Relaxed structures: SrIrGe3

Films of SrIrGe3 with (100) faces were cut to different thicknesses. Each has the bulk's composition, and bare surfaces. The in-plane lattice was held at the bulk's, and all atoms relaxed.

The (100) surface of SrIrGe3 (I4mm), 6.7 Å film, relaxed in r2SCAN:
15
Lattice="10.1026 0 0 0 4.4764 0 0 0 17.4438" pbc="T T F"
Ge 2.455 0 6.385
Ge 7.626 0 6.469
Sr 5.072 2.238 6.524
Ge 9.163 2.238 6.545
Ir 1.492 2.238 6.624
Sr 0.064 0 8.722
Ge 4.158 0 8.722
Ir 6.6 0 8.722
Ge 2.667 2.238 8.722
Ge 7.707 2.238 8.722
Ir 1.492 2.238 10.82
Sr 5.072 2.238 10.92
Ge 9.163 2.238 10.898
Ge 7.626 0 10.975
Ge 2.455 0 11.059

The (100) surface of SrIrGe3 (I4mm), 6.7 Å film, relaxed in PBEsol:
15
Lattice="10.0688 0 0 0 4.4441 0 0 0 17.4438" pbc="T T F"
Ge 2.465 0 6.426
Ge 7.601 0 6.483
Ge 9.134 2.222 6.548
Ir 1.485 2.222 6.626
Sr 5.056 2.222 6.568
Sr 0.059 0 8.722
Ge 4.125 0 8.722
Ir 6.562 0 8.722
Ge 2.657 2.222 8.722
Ge 7.684 2.222 8.722
Ir 1.485 2.222 10.818
Sr 5.056 2.222 10.876
Ge 9.134 2.222 10.896
Ge 2.465 0 11.018
Ge 7.601 0 10.961

The (100) surface of SrIrGe3 (I4mm), 8.9 Å film, relaxed in r2SCAN:
20
Lattice="10.1026 0 0 0 4.4764 0 0 0 19.6657" pbc="T T F"
Ge 2.398 0 6.337
Ge 7.711 0 6.454
Ge 9.219 2.238 6.477
Sr 4.983 2.238 6.566
Ir 1.497 2.238 6.663
Ir 6.57 0 8.634
Ge 7.666 2.238 8.646
Sr 0.065 0 8.74
Ge 4.151 0 8.8
Ge 2.597 2.238 8.818
Ge 7.648 0 10.847
Sr 5.116 2.238 10.926
Ge 9.202 2.238 10.866
Ge 2.615 0 11.02
Ir 1.519 2.238 11.032
Ir 6.549 0 13.002
Sr 10.034 0 13.099
Ge 4.168 0 13.189
Ge 2.659 2.238 13.212
Ge 7.45 2.238 13.329

The (100) surface of SrIrGe3 (I4mm), 8.9 Å film, relaxed in PBEsol:
20
Lattice="10.0688 0 0 0 4.4441 0 0 0 19.6657" pbc="T T F"
Ge 2.433 0 6.423
Ge 7.693 0 6.467
Ge 9.19 2.222 6.492
Sr 4.969 2.222 6.615
Ir 1.497 2.222 6.686
Ir 6.53 0 8.627
Ge 7.634 2.222 8.649
Sr 0.055 0 8.753
Ge 4.116 0 8.795
Ge 2.583 2.222 8.84
Ge 7.618 0 10.826
Sr 5.09 2.222 10.913
Ge 9.151 2.222 10.871
Ge 2.599 0 11.016
Ir 1.496 2.222 11.039
Ir 6.531 0 12.979
Sr 10.004 0 13.051
Ge 4.156 0 13.173
Ge 2.659 2.222 13.199
Ge 7.467 2.222 13.243

The (100) surface of SrIrGe3 (I4mm), 11.1 Å film, relaxed in r2SCAN:
25
Lattice="10.1026 0 0 0 4.4764 0 0 0 21.8876" pbc="T T F"
Ge 2.42 0 6.347
Ge 7.659 0 6.465
Ge 9.164 2.238 6.526
Ir 1.463 2.238 6.61
Sr 5.042 2.238 6.55
Ge 4.158 0 8.734
Ir 6.58 0 8.692
Ge 2.602 2.238 8.732
Ge 7.659 2.238 8.723
Sr 0.038 0 8.758
Ge 2.598 0 10.944
Ge 7.625 0 10.944
Ir 1.553 2.238 10.944
Sr 5.084 2.238 10.944
Ge 9.241 2.238 10.944
Sr 0.038 0 13.129
Ge 4.158 0 13.154
Ir 6.58 0 13.195
Ge 2.602 2.238 13.156
Ge 7.659 2.238 13.164
Ir 1.463 2.238 15.278
Sr 5.042 2.238 15.338
Ge 7.659 0 15.423
Ge 9.164 2.238 15.361
Ge 2.42 0 15.54

The (100) surface of SrIrGe3 (I4mm), 11.1 Å film, relaxed in PBEsol:
25
Lattice="10.0688 0 0 0 4.4441 0 0 0 21.8876" pbc="T T F"
Ge 2.442 0 6.409
Ge 7.642 0 6.491
Ge 9.139 2.222 6.542
Ir 1.464 2.222 6.629
Sr 5.03 2.222 6.608
Ge 4.13 0 8.742
Ir 6.546 0 8.702
Ge 2.595 2.222 8.749
Ge 7.633 2.222 8.738
Sr 0.034 0 8.774
Ge 2.583 0 10.944
Ge 7.592 0 10.944
Ir 1.531 2.222 10.944
Sr 5.056 2.222 10.944
Ge 9.197 2.222 10.944
Sr 0.034 0 13.114
Ge 4.13 0 13.146
Ge 2.595 2.222 13.138
Ge 7.633 2.222 13.15
Ir 6.546 0 13.185
Ir 1.464 2.222 15.258
Sr 5.03 2.222 15.28
Ge 9.139 2.222 15.345
Ge 7.642 0 15.396
Ge 2.442 0 15.479

The (100) surface of SrIrGe3 (I4mm), 13.3 Å film, relaxed in r2SCAN:
30
Lattice="10.1026 0 0 0 4.4764 0 0 0 24.1095" pbc="T T F"
Ge 2.441 0 6.376
Ge 7.664 0 6.441
Sr 5.031 2.238 6.534
Ir 1.476 2.238 6.633
Ge 9.174 2.238 6.561
Ge 4.13 0 8.716
Ir 6.555 0 8.654
Ge 7.634 2.238 8.718
Sr 0.034 0 8.758
Ge 2.59 2.238 8.766
Ge 7.645 0 10.881
Ge 9.245 2.238 10.934
Ge 2.585 0 10.989
Ir 1.548 2.238 10.995
Sr 5.062 2.238 10.957
Ir 6.599 0 13.115
Ge 7.636 2.238 13.12
Sr 0.01 0 13.153
Ge 4.194 0 13.175
Ge 2.594 2.238 13.228
Ge 7.641 0 15.343
Ge 2.582 0 15.391
Sr 5.085 2.238 15.351
Ge 9.181 2.238 15.394
Ir 1.504 2.238 15.455
Ge 4.123 0 17.548
Ir 6.527 0 17.476
Sr 10.082 0 17.575
Ge 2.612 2.238 17.668
Ge 7.492 2.238 17.734

The (100) surface of SrIrGe3 (I4mm), 13.3 Å film, relaxed in PBEsol:
30
Lattice="10.0688 0 0 0 4.4441 0 0 0 24.1095" pbc="T T F"
Ge 2.453 0 6.43
Ge 7.644 0 6.472
Sr 5.017 2.222 6.603
Ge 9.149 2.222 6.578
Ir 1.475 2.222 6.659
Ge 4.108 0 8.742
Ir 6.527 0 8.671
Ge 7.614 2.222 8.737
Sr 0.034 0 8.777
Ge 2.583 2.222 8.791
Ge 7.616 0 10.887
Ge 9.203 2.222 10.934
Ge 2.574 0 10.999
Ir 1.531 2.222 11.003
Sr 5.041 2.222 10.968
Sr 0.006 0 13.142
Ir 6.565 0 13.106
Ge 7.609 2.222 13.11
Ge 4.169 0 13.176
Ge 2.582 2.222 13.223
Ge 7.618 0 15.318
Sr 5.068 2.222 15.332
Ge 2.579 0 15.373
Ir 1.492 2.222 15.438
Ge 9.143 2.222 15.367
Ge 4.114 0 17.532
Ir 6.509 0 17.451
Sr 10.052 0 17.507
Ge 2.609 2.222 17.638
Ge 7.487 2.222 17.68
